Orthorhombic Mg2HgS3 from first principles

The starting structure is a calculated one from the Alexandria database (agm005849956).

Our DFT code relaxed the cell in r2SCAN, with our DFT code's soft PAW datasets, plane waves to 500 eV, Gaussian smearing of 0.02 eV. A copy was also relaxed with PBEsol (our DFT code) and the machine-learned potential MACE-MPA-0.

Computing times, on virtual CPUs of a shared AMD EPYC server
Method | k-points | One run
r2SCAN (our DFT code) | 4×4×4 | 3.2 min on 2 CPUs
r2SCAN (VASP) | 4×4×4 | not given
PBEsol (our DFT code) | 4×4×4 | 90 s on 2 CPUs
r2SCAN+D3(BJ)-ATM (our DFT code) | 4×4×4 | 71 s on 2 CPUs
r2SCAN-L (VASP) | 4×4×4 | not given
HISS (our DFT code) | 2×2×2 | 1.9 min on 2 CPUs
HSE06 (VASP) | 2×2×2 | not given
MACE-MPA-0 | n/a | under 1 s on 1 CPU
One run is the wall time to compute the 24-atom cell from scratch, at fixed geometry with those k-points, plus any analysis of its bands, orbitals and charges, which differs between methods. Semilocal runs correct the energies, forces and stresses of HISS (our DFT code) and HSE06 (VASP) for a coarse k-mesh, and a single run's time leaves them out.

The formation energy's elemental references include the S8 molecule.

Method | Formation energy (eV/atom) | Bulk modulus (GPa) | Shear modulus (GPa)
r2SCAN | −1.183 | n/a | n/a
PBEsol | −1.011 | 58 | 17
MACE-MPA-0 | −0.989 | 54 | 18

At 0 K, PBEsol finds no imaginary vibration at the zone centre.

The crystal is orthorhombic, Fdd2 (No. 43), with a = 8.117 Å, b = 24.350 Å, c = 11.505 Å. Its sites are Mg 8a (0, 0, 0.9998), 8a (0, 0, 0.5014), 16b (0.002, 0.3343, 0.0021); S 16b (0.000, 0.2454, 0.6315), 16b (0.240, 0.1690, 0.3749), 16b (0.009, 0.0827, 0.6225); Hg 16b (0.000, 0.1689, 0.0010). Mg has 4 S at 2.44 to 2.46 Å; Hg has 4 S at 2.56 to 2.57 Å.